Relaxed structures: SnCl2

The crystal structure of SnCl2 was changed from Pnma to P21/c, octahedral (1T) or fluorite. The composition was held, and the atoms and the lattice relaxed within each structure's symmetry.

SnCl2 (Pnma), started as Pnma, relaxed in LDA (GPAW):
{"group": "Pnma", "cell": {"a": 7.449, "b": 4.281, "c": 8.896}, "sites": [["Cl", "4c", 0.0216, 0.25, 0.6579], ["Cl", "4c", 0.1417, 0.25, 0.0774], ["Sn", "4c", 0.2343, 0.25, 0.4138]]}

SnCl2 (Pnma), started as Pnma, relaxed in vdW-DF-cx (SIESTA):
{"group": "Pnma", "cell": {"a": 7.438, "b": 4.414, "c": 8.954}, "sites": [["Cl", "4c", 0.0229, 0.25, 0.6633], ["Cl", "4c", 0.1425, 0.25, 0.0749], ["Sn", "4c", 0.2357, 0.25, 0.4038]]}

SnCl2 (P-3m1), unstable to distortion according to a learned potential, relaxed in r2SCAN+rVV10 (VASP):
{"group": "P-3m1", "cell": {"a": 4.234, "c": 5.691}, "sites": [["Cl", "2d", "1/3", "2/3", 0.2609], ["Sn", "1a", 0, 0, 0]]}

SnCl2 (P-3m1), unstable to distortion according to a learned potential, relaxed in rev-vdW-DF2 (VASP):
{"group": "P-3m1", "cell": {"a": 4.248, "c": 5.695}, "sites": [["Cl", "2d", "1/3", "2/3", 0.2636], ["Sn", "1a", 0, 0, 0]]}

SnCl2 (P-3m1), unstable to distortion according to a learned potential, relaxed in vdW-DF-cx (SIESTA):
{"group": "P-3m1", "cell": {"a": 4.228, "c": 5.534}, "sites": [["Cl", "2d", "1/3", "2/3", 0.2728], ["Sn", "1a", 0, 0, 0]]}

SnCl2 (Fm-3m), relaxed in r2SCAN+rVV10 (VASP):
{"group": "Fm-3m", "cell": {"a": 6.868}, "sites": [["Cl", "8c", 0.25, 0.25, 0.25], ["Sn", "4a", 0, 0, 0]]}

SnCl2 (Fm-3m), relaxed in rev-vdW-DF2 (VASP):
{"group": "Fm-3m", "cell": {"a": 6.897}, "sites": [["Cl", "8c", 0.25, 0.25, 0.25], ["Sn", "4a", 0, 0, 0]]}

SnCl2 (Fm-3m), relaxed in LDA (GPAW):
{"group": "Fm-3m", "cell": {"a": 6.729}, "sites": [["Cl", "8c", 0.25, 0.25, 0.25], ["Sn", "4a", 0, 0, 0]]}

SnCl2 (Fm-3m), relaxed in vdW-DF-cx (SIESTA):
{"group": "Fm-3m", "cell": {"a": 6.849}, "sites": [["Cl", "8c", 0.25, 0.25, 0.25], ["Sn", "4a", 0, 0, 0]]}
